Relaxed structures: NaInTe2

In NaInTe2, every In atom was replaced by Al, Sc or Ga. Each began in the structure of NaInTe2, and the atoms and the lattice relaxed within its symmetry.

NaInTe2 (I4/mcm), relaxed in PBEsol (GPAW):
{"group": "I4/mcm", "cell": {"a": 8.204, "c": 7.107}, "sites": [["In", "4b", 0, 0.5, 0.25], ["Na", "4a", 0, 0, 0.25], ["Te", "8h", 0.1882, 0.3118, 0]]}

NaGaTe2 (I4/mcm), held on the lattice of NaInTe2, relaxed in PBEsol (GPAW):
{"group": "I4/mcm", "cell": {"a": 8.203, "c": 7.108}, "sites": [["Ga", "4b", 0, 0.5, 0.25], ["Na", "4a", 0, 0, 0.25], ["Te", "8h", 0.1728, 0.3272, 0]]}
